Relaxed structures: As2Te3

In As2Te3, one Te atom in 21 (6-fold site) was replaced by P, Br or Bi. All runs used one cell of 35 atoms, in which the atoms and the lattice relaxed.

As2Te3 (R-3m), relaxed in r2SCAN+D3(BJ) (our DFT code):
{"group": "R-3m", "cell": {"a": 4.046, "c": 29.76}, "sites": [["As", "6c", 0, 0, 0.3952], ["Te", "3a", 0, 0, 0], ["Te", "6c", 0, 0, 0.2182]]}

As2Te3 (R-3m), relaxed in rVV10 (our DFT code):
{"group": "R-3m", "cell": {"a": 4.164, "c": 29.535}, "sites": [["As", "6c", 0, 0, 0.3973], ["Te", "3a", 0, 0, 0], ["Te", "6c", 0, 0, 0.2149]]}

As2Te3 (R-3m), relaxed in r2SCAN+D3(BJ)-ATM (our DFT code):
{"group": "R-3m", "cell": {"a": 4.049, "c": 29.964}, "sites": [["As", "6c", 0, 0, 0.3948], ["Te", "3a", 0, 0, 0], ["Te", "6c", 0, 0, 0.2189]]}

As2Te3 (R-3m), relaxed in HSE06+D3(BJ) (our DFT code):
{"group": "R-3m", "cell": {"a": 3.983, "c": 28.408}, "sites": [["As", "6c", 0, 0, 0.3969], ["Te", "3a", 0, 0, 0], ["Te", "6c", 0, 0, 0.2143]]}

As2Te3 (R-3m), relaxed in LDA (CP2K):
{"group": "R-3m", "cell": {"a": 4.044, "c": 28.576}, "sites": [["As", "6c", 0, 0, 0.3966], ["Te", "3a", 0, 0, 0], ["Te", "6c", 0, 0, 0.2143]]}

P substituting for Te (6-fold site) in As2Te3 (R-3m), 1 in 21, relaxed in r2SCAN+D3(BJ) (our DFT code):
{"group": "R3", "cell": {"a": 10.616, "c": 29.885}, "sites": [["As", "3a", 0, 0, 0.3921], ["As", "3a", 0, 0, 0.5951], ["As", "9b", 0.045, 0.8006, 0.0622], ["As", "9b", 0.0509, 0.807, 0.2674], ["As", "9b", 0.1387, 0.4277, 0.3955], ["As", "9b", 0.1681, 0.4563, 0.613], ["P", "3a", 0, 0, 0.9905], ["Te", "3a", 0, 0, 0.2156], ["Te", "3a", 0, 0, 0.7823], ["Te", "9b", 0.0437, 0.8049, 0.4477], ["Te", "9b", 0.0464, 0.8127, 0.8857], ["Te", "9b", 0.0481, 0.8077, 0.6674], ["Te", "9b", 0.141, 0.4262, 0.7833], ["Te", "9b", 0.1422, 0.4275, 0.2158], ["Te", "9b", 0.143, 0.4267, 0.001]]}

P substituting for Te (6-fold site) in As2Te3 (R-3m), 1 in 21, relaxed in rVV10 (our DFT code):
{"group": "R3", "cell": {"a": 10.925, "c": 29.786}, "sites": [["As", "3a", 0, 0, 0.4068], ["As", "3a", 0, 0, 0.6056], ["As", "9b", 0.0447, 0.2092, 0.0551], ["As", "9b", 0.0447, 0.2393, 0.2693], ["As", "9b", 0.1332, 0.712, 0.6026], ["As", "9b", 0.1407, 0.7178, 0.4012], ["P", "3a", 0, 0, 0.0101], ["Te", "3a", 0, 0, 0.2148], ["Te", "3a", 0, 0, 0.787], ["Te", "9b", 0.0467, 0.239, 0.4537], ["Te", "9b", 0.0482, 0.2398, 0.881], ["Te", "9b", 0.0492, 0.2394, 0.6657], ["Te", "9b", 0.1392, 0.7111, 0.2159], ["Te", "9b", 0.1413, 0.7155, 0.9992], ["Te", "9b", 0.1458, 0.7132, 0.7839]]}

P substituting for Te (6-fold site) in As2Te3 (R-3m), 1 in 21, relaxed in r2SCAN+D3(BJ)-ATM (our DFT code):
{"group": "R3", "cell": {"a": 10.63, "c": 30.092}, "sites": [["As", "3a", 0, 0, 0.405], ["As", "3a", 0, 0, 0.6084], ["As", "9b", 0.0442, 0.2388, 0.2715], ["As", "9b", 0.0448, 0.21, 0.0536], ["As", "9b", 0.1332, 0.7111, 0.6046], ["As", "9b", 0.1405, 0.7175, 0.3988], ["P", "3a", 0, 0, 0.0099], ["Te", "3a", 0, 0, 0.2185], ["Te", "3a", 0, 0, 0.7835], ["Te", "9b", 0.0486, 0.2409, 0.884], ["Te", "9b", 0.049, 0.2394, 0.4504], ["Te", "9b", 0.0496, 0.24, 0.6656], ["Te", "9b", 0.1384, 0.7104, 0.2197], ["Te", "9b", 0.141, 0.715, 0.999], ["Te", "9b", 0.146, 0.7132, 0.7802]]}

P substituting for Te (6-fold site) in As2Te3 (R-3m), 1 in 21, relaxed in HSE06+D3(BJ) (our DFT code):
{"group": "R3", "cell": {"a": 10.435, "c": 28.501}, "sites": [["As", "3a", 0, 0, 0.3952], ["As", "3a", 0, 0, 0.595], ["As", "9b", 0.0453, 0.8048, 0.0627], ["As", "9b", 0.0515, 0.808, 0.2661], ["As", "9b", 0.1407, 0.4274, 0.3967], ["As", "9b", 0.1658, 0.4556, 0.6118], ["P", "3a", 0, 0, 0.9929], ["Te", "3a", 0, 0, 0.212], ["Te", "3a", 0, 0, 0.786], ["Te", "9b", 0.0432, 0.804, 0.4514], ["Te", "9b", 0.0464, 0.813, 0.882], ["Te", "9b", 0.0471, 0.8087, 0.6669], ["Te", "9b", 0.1366, 0.4278, 0.2128], ["Te", "9b", 0.142, 0.4277, 0.7863], ["Te", "9b", 0.1436, 0.4277, 0.0004]]}

P substituting for Te (6-fold site) in As2Te3 (R-3m), 1 in 21, relaxed in LDA (CP2K):
{"group": "R3", "cell": {"a": 10.595, "c": 28.627}, "sites": [["As", "3a", 0, 0, 0.3957], ["As", "3a", 0, 0, 0.5971], ["As", "9b", 0.0457, 0.8087, 0.0618], ["As", "9b", 0.0522, 0.8094, 0.2672], ["As", "9b", 0.1427, 0.427, 0.3963], ["As", "9b", 0.1644, 0.455, 0.6114], ["P", "3a", 0, 0, 0.9939], ["Te", "3a", 0, 0, 0.2122], ["Te", "3a", 0, 0, 0.7859], ["Te", "9b", 0.0411, 0.8023, 0.4514], ["Te", "9b", 0.0466, 0.8128, 0.8821], ["Te", "9b", 0.0476, 0.8093, 0.6666], ["Te", "9b", 0.1357, 0.428, 0.2134], ["Te", "9b", 0.1423, 0.4285, 0.7857], ["Te", "9b", 0.1437, 0.4278, 0.0001]]}

Br substituting for Te (6-fold site) in As2Te3 (R-3m), 1 in 21, relaxed in r2SCAN+D3(BJ) (our DFT code):
{"group": "R-3", "cell": {"a": 10.767, "c": 29.512}, "sites": [["As", "6c", 0, 0, 0.3887], ["As", "18f", 0.0456, 0.2375, 0.0695], ["As", "18f", 0.0521, 0.2328, 0.274], ["Br", "3a", 0, 0, 0], ["Te", "6c", 0, 0, 0.2194], ["Te", "18f", 0.0421, 0.2356, 0.4481], ["Te", "18f", 0.0489, 0.2393, 0.6679], ["Te", "18f", 0.0491, 0.242, 0.8815]]}

Br substituting for Te (6-fold site) in As2Te3 (R-3m), 1 in 21, relaxed in rVV10 (our DFT code):
{"group": "R-3", "cell": {"a": 11.075, "c": 29.288}, "sites": [["As", "6c", 0, 0, 0.3917], ["As", "18f", 0.0474, 0.2401, 0.0695], ["As", "18f", 0.0488, 0.2333, 0.2712], ["Br", "3a", 0, 0, 0], ["Te", "6c", 0, 0, 0.2155], ["Te", "18f", 0.0428, 0.236, 0.4511], ["Te", "18f", 0.0485, 0.2386, 0.6675], ["Te", "18f", 0.0489, 0.2412, 0.8795]]}

Br substituting for Te (6-fold site) in As2Te3 (R-3m), 1 in 21, relaxed in r2SCAN+D3(BJ)-ATM (our DFT code):
{"group": "R-3", "cell": {"a": 10.779, "c": 29.876}, "sites": [["As", "6c", 0, 0, 0.3876], ["As", "18f", 0.0446, 0.81, 0.0704], ["As", "18f", 0.0558, 0.8231, 0.2751], ["Br", "3a", 0, 0, 0], ["Te", "6c", 0, 0, 0.221], ["Te", "18f", 0.0413, 0.8058, 0.4471], ["Te", "18f", 0.0487, 0.8073, 0.8817], ["Te", "18f", 0.0491, 0.81, 0.6681]]}

Br substituting for Te (6-fold site) in As2Te3 (R-3m), 1 in 21, relaxed in HSE06+D3(BJ) (our DFT code):
{"group": "R-3", "cell": {"a": 10.604, "c": 28.091}, "sites": [["As", "6c", 0, 0, 0.3908], ["As", "18f", 0.0471, 0.2401, 0.0689], ["As", "18f", 0.0483, 0.2339, 0.271], ["Br", "3a", 0, 0, 0], ["Te", "6c", 0, 0, 0.2144], ["Te", "18f", 0.0431, 0.2353, 0.4516], ["Te", "18f", 0.0487, 0.2401, 0.6675], ["Te", "18f", 0.0489, 0.2419, 0.8783]]}

Br substituting for Te (6-fold site) in As2Te3 (R-3m), 1 in 21, relaxed in LDA (CP2K):
{"group": "R-3", "cell": {"a": 10.763, "c": 28.187}, "sites": [["As", "6c", 0, 0, 0.3929], ["As", "18f", 0.0451, 0.234, 0.2708], ["As", "18f", 0.0492, 0.2431, 0.0668], ["Br", "3a", 0, 0, 0], ["Te", "6c", 0, 0, 0.2138], ["Te", "18f", 0.0436, 0.236, 0.4518], ["Te", "18f", 0.0484, 0.2396, 0.6672], ["Te", "18f", 0.049, 0.241, 0.879]]}

Bi substituting for Te (6-fold site) in As2Te3 (R-3m), 1 in 21, relaxed in r2SCAN+D3(BJ) (our DFT code):
{"group": "R-3", "cell": {"a": 10.703, "c": 29.463}, "sites": [["As", "6c", 0, 0, 0.4002], ["As", "18f", 0.0454, 0.2406, 0.2694], ["As", "18f", 0.0488, 0.2389, 0.0604], ["Bi", "3a", 0, 0, 0], ["Te", "6c", 0, 0, 0.2162], ["Te", "18f", 0.0475, 0.2382, 0.6662], ["Te", "18f", 0.0477, 0.2361, 0.8842], ["Te", "18f", 0.0546, 0.2387, 0.452]]}

Bi substituting for Te (6-fold site) in As2Te3 (R-3m), 1 in 21, relaxed in rVV10 (our DFT code):
{"group": "R-3", "cell": {"a": 11.021, "c": 29.43}, "sites": [["As", "6c", 0, 0, 0.4015], ["As", "18f", 0.0451, 0.2409, 0.2673], ["As", "18f", 0.0501, 0.2394, 0.0621], ["Bi", "3a", 0, 0, 0], ["Te", "6c", 0, 0, 0.2136], ["Te", "18f", 0.0475, 0.2363, 0.8814], ["Te", "18f", 0.0479, 0.2391, 0.666], ["Te", "18f", 0.0536, 0.2386, 0.4545]]}

Bi substituting for Te (6-fold site) in As2Te3 (R-3m), 1 in 21, relaxed in r2SCAN+D3(BJ)-ATM (our DFT code):
{"group": "R-3", "cell": {"a": 10.714, "c": 29.659}, "sites": [["As", "6c", 0, 0, 0.4001], ["As", "18f", 0.0452, 0.8046, 0.2697], ["As", "18f", 0.0485, 0.8097, 0.06], ["Bi", "3a", 0, 0, 0], ["Te", "6c", 0, 0, 0.2169], ["Te", "18f", 0.0475, 0.8091, 0.6662], ["Te", "18f", 0.0477, 0.8116, 0.8849], ["Te", "18f", 0.0549, 0.8163, 0.4513]]}

Bi substituting for Te (6-fold site) in As2Te3 (R-3m), 1 in 21, relaxed in HSE06+D3(BJ) (our DFT code):
{"group": "R-3", "cell": {"a": 10.532, "c": 28.235}, "sites": [["As", "6c", 0, 0, 0.4003], ["As", "18f", 0.0467, 0.8069, 0.2686], ["As", "18f", 0.0483, 0.81, 0.0627], ["Bi", "3a", 0, 0, 0], ["Te", "6c", 0, 0, 0.2133], ["Te", "18f", 0.047, 0.8098, 0.6664], ["Te", "18f", 0.0476, 0.8111, 0.8805], ["Te", "18f", 0.0531, 0.8138, 0.4552]]}

Bi substituting for Te (6-fold site) in As2Te3 (R-3m), 1 in 21, relaxed in LDA (CP2K):
{"group": "R-3", "cell": {"a": 10.691, "c": 28.441}, "sites": [["As", "6c", 0, 0, 0.3992], ["As", "18f", 0.0476, 0.2398, 0.2689], ["As", "18f", 0.0482, 0.2373, 0.0627], ["Bi", "3a", 0, 0, 0], ["Te", "6c", 0, 0, 0.2133], ["Te", "18f", 0.0474, 0.2379, 0.6664], ["Te", "18f", 0.0476, 0.2369, 0.8804], ["Te", "18f", 0.0518, 0.2384, 0.4549]]}
